Crystal record: BeZn4Se4Te (Imm2)

This crystal was built from MgZn4Se4Te (Imm2; itself made from ZnSe by substitution) by replacing Mg by Be.

r2SCAN: meta-GGA DFT (our DFT code), gave the structure
G0W0@HSE06: many-body GW (VASP), at the r2SCAN geometry
PBEsol: plane-wave DFT (our DFT code), relaxed for itself

Computing times, on virtual CPUs of a shared AMD EPYC server
Method | k-points | One run
r2SCAN (our DFT code) | 7×7×7 | 2.3 min on 1 CPU
PBEsol (our DFT code) | 7×7×7 | 1.9 min on 1 CPU
HSE06 (VASP) | 4×4×4 | not given
G0W0@HSE06 (VASP) | 2×2×2 | not given
evGW0@r2SCAN (VASP) | 2×2×2 | not given
One run is the wall time to compute the 10-atom cell from scratch, at fixed geometry with those k-points, plus any analysis of its bands, orbitals and charges, which differs between methods.

The G0W0@HSE06 gap is rough, as its basis and k-mesh aren't fully converged. Spin-orbit coupling is left out of the properties listed below, though the crystal holds Te.

{"space_group": "Imm2 (No. 44)", "abc_angstrom": [3.998, 3.998, 28.367], "angles": [90, 90, 90], "sites": [["Be", "2a", 0, 0, 0.2033], ["Zn", "2a", 0, 0, 0.9954], ["Zn", "2a", 0, 0, 0.395], ["Zn", "2a", 0, 0, 0.7949], ["Zn", "2a", 0, 0, 0.6114], ["Se", "2b", 0, 0.5, 0.4451], ["Se", "2b", 0.5, 0, 0.345], ["Se", "2b", 0, 0.5, 0.2445], ["Se", "2b", 0.5, 0, 0.162], ["Te", "2b", 0, 0.5, 0.0534]]}

Property | r2SCAN | G0W0@HSE06 | PBEsol
Band gap (eV) | 1.82 | 2.76 | 1.24
Formation energy (eV/atom) | −0.767 | n/a | −0.604
Volume per atom (Å³) | 22.67 | n/a | 22.24
Mean static permittivity | 9.6 | n/a | n/a
Bulk modulus (GPa) | n/a | n/a | 64

In r2SCAN the gap is direct; the valence edge is mainly Te p and Se p; the conduction edge is mainly Zn s and Se s. The self-consistent evGW0@r2SCAN in the program VASP gives a band gap of 2.63 eV.

At 0 K, r2SCAN finds no imaginary vibration at the zone centre.